Relaxed structures from a DFT study of Si on N's site in BN (F-43m)

They can include metastable forms and reference structures, such as a clean host or a free molecule. Learned potentials proposed many of the starting structures, and made any amorphous part.

A periodic cell (B64N63Si, charge +5), relaxed in r2SCAN:
128
Lattice="-7.2194 0 7.2194 0 7.2194 7.2194 -7.2194 7.2194 0" pbc="T T T"
B -1.856 3.652 1.827
B -3.567 5.361 1.827
B -0.349 1.988 1.989
B -5.229 6.868 1.991
N -2.714 2.714 2.712
N -4.505 4.505 2.712
N -6.326 6.293 2.713
N -8.144 8.111 2.712
B -3.609 3.61 3.612
B -1.802 5.417 3.629
B -7.224 7.213 3.645
B -1.857 1.834 3.653
B -0.089 3.695 3.696
B -5.386 5.361 3.654
B -3.523 7.129 3.696
B -5.423 9.015 3.744
N -4.506 2.714 4.505
N -6.317 4.511 4.509
N -2.705 4.514 4.514
N -8.12 6.317 4.507
N -4.504 6.307 4.518
N -9.926 8.12 4.51
N -6.322 8.115 4.526
N -8.131 9.934 4.518
B -3.569 1.83 5.366
B -1.804 3.627 5.421
B -5.391 3.65 5.366
B -7.221 5.419 5.421
B -3.592 5.415 5.421
B -0.018 5.404 5.406
B -9.019 7.216 5.42
B -5.409 7.212 5.444
B -1.814 7.2 5.405
B -7.226 9.028 5.443
B -3.612 9.013 5.435
B -5.426 10.826 5.434
N -6.327 2.716 6.289
N -8.122 4.507 6.317
N -4.506 4.518 6.307
N -9.93 6.316 6.317
N -6.315 6.317 6.315
N -2.702 6.316 6.316
N -11.722 8.11 6.291
N -8.122 8.124 6.314
N -4.513 8.116 6.318
N -9.92 9.932 6.308
N -6.322 9.924 6.318
N -8.122 11.735 6.316
B -5.247 1.972 6.883
B -3.533 3.687 7.139
B -0.158 7.06 7.061
B -7.226 3.643 7.213
B -9.019 5.419 7.219
B -5.41 5.442 7.212
B -1.815 5.403 7.2
B -10.795 7.21 7.213
B -7.215 7.224 7.224
B -3.618 7.22 7.223
B -8.996 9.027 7.213
B -5.419 9.019 7.227
B -1.843 9.013 7.213
B -7.218 10.82 7.223
B -3.622 10.816 7.221
B -5.426 12.595 7.213
N -8.147 2.713 8.113
N -9.927 4.511 8.121
N -6.323 4.527 8.115
N -11.725 6.291 8.113
N -8.122 6.316 8.123
N -4.514 6.319 8.115
N -9.913 8.115 8.114
N -6.319 8.12 8.119
N -2.713 8.121 8.12
N -11.743 9.914 8.101
N -8.119 9.924 8.115
N -4.515 9.922 8.122
N -9.926 11.73 8.116
N -6.316 11.725 8.12
N -8.105 13.554 8.126
Si -12.92 8.74 8.733
B -5.421 3.746 9.016
B -7.227 5.442 9.03
B -3.611 5.434 9.014
B -8.996 7.212 9.029
B -5.419 7.226 9.021
B -1.845 7.212 9.014
B -10.693 9.017 9.015
B -7.213 9.02 9.021
B -3.628 9.021 9.023
B -9.004 10.826 9.016
B -5.416 10.81 9.023
B -7.226 12.594 9.013
N -8.131 4.518 9.932
N -9.92 6.307 9.932
N -6.322 6.319 9.924
N -11.756 8.101 9.901
N -8.119 8.116 9.923
N -4.516 8.122 9.922
N -13.555 9.903 9.902
N -9.923 9.919 9.92
N -6.316 9.922 9.922
N -11.737 11.735 9.92
N -8.124 11.727 9.919
N -9.931 13.533 9.92
B -5.426 5.433 10.828
B -7.218 7.221 10.822
B -3.622 7.22 10.817
B -9.005 9.013 10.828
B -5.416 9.022 10.813
B -10.83 10.827 10.828
B -7.219 10.816 10.817
B -9.029 12.628 10.826
N -8.122 6.315 11.736
N -9.927 8.114 11.729
N -6.317 8.12 11.724
N -11.738 9.919 11.732
N -8.124 9.92 11.726
N -13.544 11.73 11.729
N -9.935 11.723 11.722
N -11.738 13.532 11.724
B -5.424 7.212 12.595
B -7.225 9.013 12.595
B -9.03 10.824 12.628
B -10.834 12.628 12.629
N -9.931 9.921 13.532
N -11.738 11.726 13.531
N -8.105 8.125 13.552
N -13.532 13.552 13.551

A periodic cell (B64N63Si, charge +4, atomic moments summing to 0.8 μB), relaxed in r2SCAN:
128
Lattice="-7.2194 0 7.2194 0 7.2194 7.2194 -7.2194 7.2194 0" pbc="T T T"
B -1.847 3.652 1.824
B -3.566 5.369 1.824
B -0.217 2.026 1.977
B -5.197 6.997 1.977
N -2.714 2.712 2.712
N -4.505 4.502 2.711
N -6.313 6.298 2.717
N -8.132 8.122 2.713
B -1.84 1.838 3.643
B -3.608 3.61 3.61
B -0.031 3.647 3.643
B -9.024 5.412 3.611
B -5.383 5.375 3.643
B -1.806 5.411 3.61
B -7.215 7.219 3.646
B -3.572 7.184 3.643
B -5.416 9.021 3.644
N -4.509 2.708 4.512
N -6.315 4.509 4.512
N -2.707 4.51 4.511
N -8.118 6.318 4.509
N -4.507 6.311 4.515
N -9.927 8.12 4.512
N -6.316 8.121 4.513
N -8.125 9.93 4.515
B -3.564 1.839 5.372
B -1.804 3.609 5.407
B -5.381 3.654 5.372
B -7.219 5.42 5.421
B -3.608 5.412 5.407
B -0.032 5.368 5.372
B -9.016 7.217 5.422
B -5.414 7.219 5.43
B -1.849 7.182 5.372
B -7.218 9.021 5.43
B -3.616 9.024 5.422
B -5.413 10.82 5.421
N -6.322 2.711 6.318
N -8.121 4.513 6.314
N -4.507 4.515 6.313
N -9.924 6.316 6.315
N -6.316 6.316 6.315
N -2.711 6.311 6.313
N -11.731 8.113 6.321
N -8.12 8.12 6.315
N -4.512 8.121 6.315
N -9.922 9.93 6.313
N -6.316 9.924 6.314
N -8.125 11.725 6.313
B -5.19 2.031 6.986
B -0.226 6.99 6.985
B -7.228 3.655 7.227
B -3.567 3.651 7.178
B -9.018 5.418 7.22
B -5.417 5.432 7.222
B -1.845 5.37 7.177
B -10.784 7.208 7.229
B -7.215 7.221 7.224
B -3.627 7.222 7.222
B -9.006 9.019 7.222
B -5.417 9.02 7.224
B -1.848 9.032 7.229
B -7.215 10.808 7.222
B -3.614 10.822 7.22
B -5.404 12.586 7.227
N -8.16 2.747 8.12
N -9.926 4.51 8.122
N -6.318 4.519 8.122
N -11.69 6.274 8.121
N -8.121 6.316 8.121
N -4.512 6.316 8.12
N -9.918 8.118 8.122
N -6.316 8.12 8.12
N -2.714 8.122 8.122
N -11.736 9.921 8.129
N -8.121 9.924 8.12
N -4.511 9.925 8.121
N -9.925 11.731 8.124
N -6.314 11.722 8.121
N -8.115 13.539 8.13
Si -13.536 8.118 8.17
B -5.423 3.651 9.029
B -7.22 5.432 9.026
B -3.618 5.423 9.028
B -9.005 7.216 9.027
B -5.418 7.223 9.021
B -1.845 7.227 9.027
B -10.787 9.013 9.028
B -7.214 9.018 9.021
B -3.627 9.025 9.027
B -9.014 10.817 9.027
B -5.412 10.809 9.026
B -7.208 12.589 9.029
N -8.127 4.519 9.93
N -9.918 6.309 9.931
N -6.316 6.317 9.927
N -11.717 8.118 9.934
N -8.12 8.12 9.927
N -4.512 8.12 9.927
N -13.539 9.942 9.935
N -9.925 9.921 9.923
N -6.316 9.923 9.927
N -11.734 11.732 9.924
N -8.118 11.728 9.923
N -9.927 13.539 9.923
B -5.415 5.421 10.825
B -7.217 7.219 10.812
B -3.617 7.218 10.824
B -9.015 9.022 10.824
B -5.414 9.021 10.813
B -10.827 10.828 10.83
B -7.218 10.819 10.825
N -8.123 6.313 11.731
N -9.924 8.12 11.732
N -6.316 8.12 11.726
N -11.733 9.923 11.728
N -8.117 9.921 11.732
N -13.537 11.731 11.732
N -9.926 11.73 11.727
N -11.735 13.539 11.732
B -5.418 7.22 12.597
B -7.214 9.021 12.597
B -9.026 10.83 12.631
B -10.826 12.63 12.631
N -8.121 8.128 13.539
N -9.927 9.924 13.534
N -11.731 11.727 13.534
N -13.53 13.531 13.538

A periodic cell (B140N139Si, charge -1), relaxed in r2SCAN:
280
Lattice="0 -10.829 -7.2194 10.829 7.2194 0 7.2194 0 10.829" pbc="T T T"
Si 0.902 -9.927 -6.316
N 2.769 -8.062 -6.321
N 9.866 -4.571 -6.321
B 3.616 -9.021 -5.409
B 1.81 -7.213 -5.411
B 5.418 -7.217 -5.411
B 7.216 -5.417 -5.411
B 9.017 -3.612 -5.411
B 10.7 -1.674 -5.286
N 2.767 -9.931 -4.45
N 0.898 -8.06 -4.452
N 4.521 -8.118 -4.504
N 2.715 -6.307 -4.508
N 6.317 -6.317 -4.507
N 4.517 -4.509 -4.511
N 8.112 -4.516 -4.506
N 6.317 -2.706 -4.512
N 9.866 -2.701 -4.453
B 1.808 -9.019 -3.603
B 3.612 -7.217 -3.607
B 7.219 -7.22 -3.605
B 1.808 -5.411 -3.607
B 5.415 -5.414 -3.607
B 9.021 -5.415 -3.607
B 3.614 -3.61 -3.61
B 7.215 -3.61 -3.605
B 10.823 -3.612 -3.604
B 5.417 -1.806 -3.61
B 8.996 -1.807 -3.583
B 10.833 0.029 -3.582
N 2.711 -8.115 -2.697
N 6.32 -8.121 -2.702
N 4.514 -6.315 -2.705
N 8.12 -6.318 -2.704
N 2.712 -4.512 -2.707
N 6.314 -4.513 -2.705
N 9.92 -4.515 -2.698
N 4.515 -2.709 -2.708
N 8.1 -2.705 -2.687
N 11.728 -2.705 -2.705
N 6.316 -0.903 -2.706
N 9.917 -0.892 -2.693
N 8.117 0.904 -2.705
N 11.731 0.926 -2.685
B 3.612 -9.021 -1.801
B 5.415 -7.218 -1.804
B 3.612 -5.414 -1.804
B 7.218 -5.413 -1.805
B 10.826 -5.417 -1.802
B 1.808 -3.613 -1.807
B 5.414 -3.611 -1.803
B 9.018 -3.607 -1.803
B 12.632 -3.61 -1.808
B 3.613 -1.808 -1.805
B 7.21 -1.806 -1.796
B 10.825 -1.8 -1.806
B 5.417 -0.003 -1.807
B 9.02 0.003 -1.799
B 12.635 0.007 -1.8
B 7.216 1.803 -1.804
B 10.828 1.815 -1.795
N 0.898 -0.964 -0.961
N 4.512 -8.117 -0.902
N 8.123 -8.122 -0.902
N 2.708 -6.312 -0.899
N 6.317 -6.315 -0.905
N 9.926 -6.316 -0.903
N 4.514 -4.515 -0.903
N 8.12 -4.507 -0.905
N 11.729 -4.511 -0.903
N 2.713 -2.717 -0.906
N 6.314 -2.709 -0.897
N 9.924 -2.704 -0.901
N 13.53 -2.705 -0.907
N 4.521 -0.909 -0.905
N 8.117 -0.901 -0.896
N 11.729 -0.898 -0.901
N 6.316 0.9 -0.901
N 9.922 0.907 -0.896
N 8.116 2.703 -0.901
N 11.731 2.712 -0.896
N 9.918 4.498 -0.908
B 5.412 -9.022 -0.003
B 3.609 -7.215 0
B 7.219 -7.215 -0.004
B 5.416 -5.415 -0.001
B 9.024 -5.406 -0.009
B 12.632 -5.414 -0.002
B 3.614 -3.615 0
B 7.22 -3.61 0
B 10.828 -3.607 -0.003
B 14.43 -3.609 -0.01
B 1.808 -1.812 -0.002
B 5.416 -1.811 0.003
B 9.023 -1.803 0.001
B 12.632 -1.801 -0.004
B 3.615 -0.006 -0.002
B 7.216 -0.001 0.003
B 10.826 0.003 0.001
B 5.411 1.803 0
B 9.02 1.806 0.004
B 12.633 1.809 0.002
B 7.209 3.601 0.001
B 10.826 3.613 0.002
B 8.996 5.388 0.005
N 6.313 -8.116 0.893
N 4.511 -6.314 0.901
N 8.124 -6.297 0.881
N 11.733 -6.315 0.898
N 2.707 -4.512 0.904
N 6.322 -4.515 0.901
N 9.928 -4.506 0.898
N 13.532 -4.511 0.897
N 4.532 -2.729 0.905
N 8.122 -2.707 0.903
N 11.731 -2.703 0.9
N 15.32 -2.706 0.88
N 2.766 -0.963 0.909
N 6.318 -0.905 0.906
N 9.925 -0.901 0.904
N 13.532 -0.897 0.899
N 4.514 0.899 0.905
N 8.118 0.902 0.907
N 11.728 0.905 0.904
N 6.312 2.701 0.905
N 9.922 2.706 0.906
N 8.099 4.491 0.904
N 11.73 4.51 0.906
B 7.217 -9.021 1.798
B 5.414 -7.217 1.802
B 9.022 -7.193 1.777
B 3.609 -5.413 1.804
B 7.222 -5.413 1.799
B 10.833 -5.409 1.801
B 5.423 -3.619 1.804
B 9.026 -3.61 1.804
B 12.635 -3.606 1.801
B 16.217 -3.605 1.777
B 3.636 -1.833 1.803
B 7.22 -1.807 1.807
B 10.829 -1.804 1.803
B 14.434 -1.801 1.798
B 5.413 -0.004 1.81
B 9.022 0 1.806
B 12.631 0.003 1.803
B 7.215 1.802 1.809
B 10.826 1.806 1.807
B 9.017 3.605 1.809
B 12.634 3.611 1.808
B 10.823 5.409 1.811
B 1.933 -0.129 1.935
N 6.258 -9.931 2.647
N 8.128 -8.063 2.647
N 6.314 -6.308 2.701
N 9.937 -6.303 2.698
N 4.513 -4.513 2.707
N 8.125 -4.511 2.705
N 11.736 -4.506 2.704
N 15.327 -4.518 2.699
N 6.323 -2.712 2.709
N 9.928 -2.706 2.706
N 13.535 -2.704 2.703
N 4.526 -0.912 2.717
N 8.123 -0.904 2.709
N 11.73 -0.901 2.705
N 15.331 -0.895 2.7
N 6.318 0.9 2.712
N 9.925 0.901 2.709
N 13.531 0.906 2.705
N 8.118 2.703 2.713
N 11.727 2.706 2.709
N 9.919 4.502 2.715
N 13.541 4.498 2.716
N 11.734 6.258 2.768
B 9.155 -8.896 3.481
B 7.217 -7.213 3.604
B 10.858 -7.192 3.614
B 5.412 -5.412 3.607
B 9.029 -5.416 3.606
B 12.644 -5.405 3.609
B 7.222 -3.613 3.609
B 10.832 -3.609 3.607
B 14.442 -3.608 3.607
B 5.42 -1.809 3.614
B 9.025 -1.807 3.61
B 12.635 -1.803 3.606
B 16.238 -1.799 3.604
B 3.637 0.003 3.639
B 7.22 -0.003 3.614
B 10.829 0 3.61
B 14.434 0.006 3.606
B 5.419 1.805 3.618
B 9.022 1.802 3.614
B 12.631 1.807 3.61
B 10.825 3.605 3.616
B 14.438 3.606 3.611
B 12.628 5.388 3.637
N 8.124 -6.315 4.509
N 11.755 -6.295 4.512
N 6.318 -4.513 4.51
N 9.932 -4.511 4.51
N 13.541 -4.506 4.512
N 4.514 -2.712 4.514
N 8.126 -2.711 4.512
N 11.734 -2.707 4.509
N 15.339 -2.704 4.511
N 6.323 -0.907 4.517
N 9.928 -0.905 4.511
N 13.535 -0.901 4.509
N 17.087 -0.842 4.515
N 4.534 0.902 4.536
N 8.123 0.899 4.515
N 11.731 0.902 4.512
N 15.321 0.923 4.509
N 9.924 2.702 4.516
N 13.531 2.708 4.514
N 11.728 4.492 4.533
N 13.542 6.309 4.526
B 7.219 -5.418 5.413
B 10.837 -5.41 5.416
B 5.415 -3.612 5.413
B 9.028 -3.614 5.413
B 12.638 -3.608 5.414
B 7.223 -1.809 5.416
B 10.833 -1.807 5.412
B 14.44 -1.802 5.415
B 5.424 -0.001 5.425
B 9.026 -0.004 5.416
B 12.636 -0.001 5.412
B 16.217 0.028 5.409
B 7.221 1.804 5.419
B 10.829 1.802 5.417
B 14.432 1.812 5.411
B 9.024 3.609 5.417
B 12.63 3.603 5.422
B 14.439 5.411 5.418
N 8.124 -4.517 6.311
N 6.318 -2.713 6.312
N 9.932 -2.711 6.313
N 8.125 -0.907 6.316
N 11.735 -0.905 6.312
N 15.327 -0.894 6.323
N 6.323 0.902 6.322
N 9.928 0.898 6.316
N 13.537 0.904 6.312
N 17.138 0.916 6.323
N 11.733 2.702 6.318
N 15.338 2.71 6.317
N 13.536 4.509 6.32
N 15.341 6.313 6.317
B 7.221 -3.62 7.211
B 9.028 -1.812 7.215
B 7.221 -0.003 7.223
B 10.835 -0.004 7.215
B 14.435 0.001 7.219
B 9.027 1.805 7.221
B 12.641 1.801 7.213
B 16.24 1.808 7.22
B 10.83 3.609 7.216
B 14.439 3.61 7.22
B 16.243 5.411 7.216
N 8.123 -2.73 8.101
N 6.311 -0.911 8.108
N 9.934 -0.91 8.112
N 8.125 0.901 8.12
N 11.752 0.899 8.102
N 9.935 2.712 8.108
N 13.539 2.707 8.119
N 17.142 2.707 8.122
N 15.339 4.51 8.12
B 7.224 -1.834 8.998
B 9.03 -0.006 9.018
B 10.857 1.799 8.998
B 12.637 3.61 9.021
B 16.24 3.606 9.024
B 14.435 5.414 9.021
N 9.987 0.905 9.868
N 11.745 2.713 9.919
N 13.536 4.512 9.923
B 17.919 7.09 10.7

A periodic cell (B140N139Si, charge +1, atomic moments summing to 1.5 μB), relaxed in r2SCAN:
280
Lattice="0 -10.829 -7.2194 10.829 7.2194 0 7.2194 0 10.829" pbc="T T T"
Si 0.906 -9.93 -6.28
N 2.735 -8.094 -6.317
N 9.899 -4.539 -6.317
B 3.633 -9.032 -5.405
B 1.799 -7.196 -5.406
B 5.42 -7.218 -5.413
B 7.214 -5.415 -5.414
B 9 -3.603 -5.407
B 10.658 -1.631 -5.304
N 2.756 -9.937 -4.472
N 0.893 -8.075 -4.475
N 4.518 -8.122 -4.511
N 2.709 -6.313 -4.511
N 6.317 -6.317 -4.512
N 4.512 -4.511 -4.512
N 8.116 -4.512 -4.512
N 6.313 -2.705 -4.511
N 9.881 -2.697 -4.477
B 1.807 -9.024 -3.595
B 3.611 -7.22 -3.609
B 7.221 -7.22 -3.609
B 1.804 -5.41 -3.606
B 5.413 -5.415 -3.61
B 9.023 -5.414 -3.609
B 3.61 -3.61 -3.609
B 7.212 -3.608 -3.606
B 10.829 -3.611 -3.596
B 5.413 -1.803 -3.608
B 8.991 -1.794 -3.58
B 10.819 0.033 -3.579
N 2.708 -8.121 -2.705
N 6.32 -8.122 -2.706
N 4.512 -6.319 -2.709
N 8.122 -6.316 -2.708
N 2.709 -4.514 -2.707
N 6.315 -4.513 -2.708
N 9.925 -4.511 -2.706
N 4.513 -2.708 -2.706
N 8.106 -2.704 -2.695
N 11.73 -2.706 -2.709
N 6.314 -0.901 -2.703
N 9.918 -0.894 -2.697
N 8.116 0.905 -2.703
N 11.73 0.917 -2.692
B 3.613 -9.025 -1.801
B 5.415 -7.22 -1.806
B 3.611 -5.418 -1.805
B 7.219 -5.414 -1.807
B 10.829 -5.415 -1.803
B 1.808 -3.618 -1.806
B 5.415 -3.612 -1.804
B 9.021 -3.606 -1.802
B 12.635 -3.613 -1.804
B 3.614 -1.81 -1.805
B 7.212 -1.804 -1.796
B 10.825 -1.8 -1.801
B 5.42 -0.003 -1.805
B 9.018 0.005 -1.796
B 12.633 0.003 -1.799
B 7.217 1.805 -1.803
B 10.826 1.811 -1.796
N 4.513 -8.121 -0.902
N 8.124 -8.121 -0.904
N 2.707 -6.317 -0.901
N 6.318 -6.318 -0.905
N 9.927 -6.314 -0.905
N 4.515 -4.518 -0.904
N 8.122 -4.509 -0.907
N 11.73 -4.511 -0.904
N 2.712 -2.717 -0.905
N 6.316 -2.71 -0.9
N 9.925 -2.705 -0.903
N 13.533 -2.707 -0.906
N 0.903 -0.936 -0.932
N 4.519 -0.908 -0.903
N 8.118 -0.9 -0.898
N 11.729 -0.901 -0.902
N 6.316 0.902 -0.901
N 9.923 0.906 -0.898
N 8.118 2.705 -0.901
N 11.731 2.709 -0.898
N 9.92 4.504 -0.906
B 5.412 -9.024 -0.006
B 3.609 -7.219 0
B 7.22 -7.216 -0.007
B 5.418 -5.418 -0.001
B 9.027 -5.405 -0.009
B 12.634 -5.413 -0.003
B 3.619 -3.622 0.001
B 7.223 -3.611 0
B 10.829 -3.606 -0.002
B 14.43 -3.612 -0.009
B 1.823 -1.835 0.006
B 5.424 -1.814 0.004
B 9.023 -1.803 0.002
B 12.631 -1.803 -0.001
B 3.638 -0.019 0.006
B 7.22 -0.001 0.004
B 10.826 0.001 0.002
B 5.42 1.802 0
B 9.022 1.804 0.003
B 12.634 1.803 0.002
B 7.212 3.603 -0.002
B 10.828 3.603 0.002
B 8.99 5.382 -0.011
N 6.316 -8.12 0.899
N 4.513 -6.318 0.902
N 8.125 -6.306 0.889
N 11.732 -6.313 0.899
N 2.71 -4.516 0.903
N 6.325 -4.518 0.901
N 9.928 -4.508 0.899
N 13.533 -4.511 0.899
N 4.538 -2.735 0.904
N 8.123 -2.708 0.903
N 11.731 -2.704 0.9
N 15.328 -2.707 0.89
N 2.781 -0.978 0.91
N 6.32 -0.906 0.905
N 9.926 -0.902 0.903
N 13.533 -0.901 0.9
N 4.517 0.897 0.905
N 8.121 0.902 0.905
N 11.73 0.903 0.902
N 6.314 2.704 0.903
N 9.925 2.707 0.904
N 8.111 4.503 0.902
N 11.735 4.507 0.905
B 7.217 -9.021 1.781
B 5.411 -7.215 1.803
B 9.035 -7.182 1.769
B 3.61 -5.416 1.806
B 7.222 -5.41 1.801
B 10.835 -5.403 1.798
B 5.429 -3.623 1.807
B 9.026 -3.607 1.804
B 12.632 -3.606 1.801
B 16.207 -3.619 1.769
B 3.656 -1.853 1.811
B 7.224 -1.808 1.808
B 10.828 -1.803 1.805
B 14.429 -1.801 1.8
B 5.425 -0.009 1.812
B 9.024 -0.001 1.806
B 12.63 0.002 1.804
B 7.221 1.802 1.807
B 10.828 1.802 1.806
B 9.021 3.603 1.807
B 12.64 3.599 1.811
B 10.835 5.391 1.815
B 1.974 -0.172 1.918
N 6.282 -9.925 2.674
N 8.122 -8.086 2.674
N 6.315 -6.31 2.704
N 9.933 -6.307 2.701
N 4.515 -4.516 2.708
N 8.125 -4.512 2.706
N 11.734 -4.507 2.705
N 15.332 -4.516 2.701
N 6.325 -2.713 2.71
N 9.927 -2.706 2.707
N 13.534 -2.705 2.705
N 4.53 -0.916 2.717
N 8.124 -0.904 2.709
N 11.73 -0.901 2.707
N 15.331 -0.897 2.703
N 6.32 0.9 2.711
N 9.925 0.902 2.708
N 13.532 0.904 2.706
N 8.121 2.705 2.708
N 11.73 2.705 2.709
N 9.925 4.507 2.708
N 13.547 4.495 2.716
N 11.741 6.268 2.747
B 9.192 -8.85 3.432
B 7.204 -7.19 3.612
B 10.863 -7.185 3.598
B 5.408 -5.407 3.611
B 9.026 -5.406 3.608
B 12.64 -5.405 3.606
B 7.223 -3.61 3.611
B 10.829 -3.606 3.608
B 14.431 -3.606 3.607
B 5.426 -1.813 3.617
B 9.025 -1.805 3.61
B 12.63 -1.802 3.609
B 16.213 -1.787 3.612
B 3.644 -0.011 3.641
B 7.223 -0.003 3.612
B 10.828 0 3.61
B 14.427 0.009 3.609
B 5.423 1.802 3.615
B 9.024 1.802 3.61
B 12.631 1.805 3.611
B 10.829 3.603 3.614
B 14.443 3.601 3.615
B 12.643 5.381 3.64
N 8.12 -6.312 4.512
N 11.742 -6.306 4.511
N 6.316 -4.512 4.513
N 9.928 -4.511 4.512
N 13.537 -4.508 4.512
N 4.515 -2.712 4.516
N 8.125 -2.709 4.514
N 11.731 -2.706 4.512
N 15.335 -2.702 4.513
N 6.323 -0.906 4.517
N 9.927 -0.902 4.513
N 13.531 -0.899 4.512
N 17.073 -0.83 4.516
N 4.529 0.9 4.528
N 8.123 0.901 4.513
N 11.729 0.903 4.513
N 15.316 0.926 4.513
N 9.925 2.705 4.513
N 13.53 2.709 4.516
N 11.731 4.498 4.526
N 13.544 6.309 4.522
B 7.213 -5.407 5.418
B 10.832 -5.408 5.415
B 5.413 -3.611 5.416
B 9.025 -3.609 5.414
B 12.632 -3.607 5.415
B 7.222 -1.808 5.415
B 10.829 -1.804 5.413
B 14.427 -1.797 5.419
B 5.424 -0.004 5.422
B 9.025 -0.001 5.413
B 12.63 0.002 5.415
B 16.197 0.046 5.419
B 7.223 1.804 5.414
B 10.829 1.804 5.414
B 14.426 1.817 5.416
B 9.026 3.611 5.412
B 12.632 3.605 5.421
B 14.443 5.408 5.42
N 8.122 -4.514 6.316
N 6.317 -2.711 6.316
N 9.928 -2.708 6.316
N 8.124 -0.905 6.318
N 11.73 -0.903 6.317
N 15.324 -0.891 6.324
N 6.322 0.902 6.321
N 9.928 0.902 6.317
N 13.532 0.906 6.317
N 17.134 0.918 6.325
N 11.732 2.705 6.319
N 15.337 2.712 6.32
N 13.536 4.511 6.32
N 15.342 6.314 6.318
B 7.217 -3.618 7.214
B 9.027 -1.81 7.214
B 7.22 -0.004 7.213
B 10.832 -0.002 7.214
B 14.428 0.006 7.225
B 9.028 1.807 7.21
B 12.638 1.806 7.215
B 16.235 1.813 7.225
B 10.834 3.616 7.211
B 14.437 3.61 7.22
B 16.239 5.407 7.213
N 8.122 -2.72 8.112
N 6.312 -0.909 8.115
N 9.928 -0.905 8.12
N 8.124 0.902 8.12
N 11.741 0.902 8.114
N 9.933 2.713 8.113
N 13.536 2.708 8.122
N 17.142 2.709 8.125
N 15.339 4.511 8.121
B 7.21 -1.842 8.991
B 9.028 -0.004 9.002
B 10.864 1.815 8.991
B 12.64 3.615 9.017
B 16.236 3.602 9.022
B 14.431 5.411 9.017
N 9.958 0.901 9.898
N 11.739 2.712 9.922
N 13.535 4.513 9.925
B 17.876 7.05 10.652
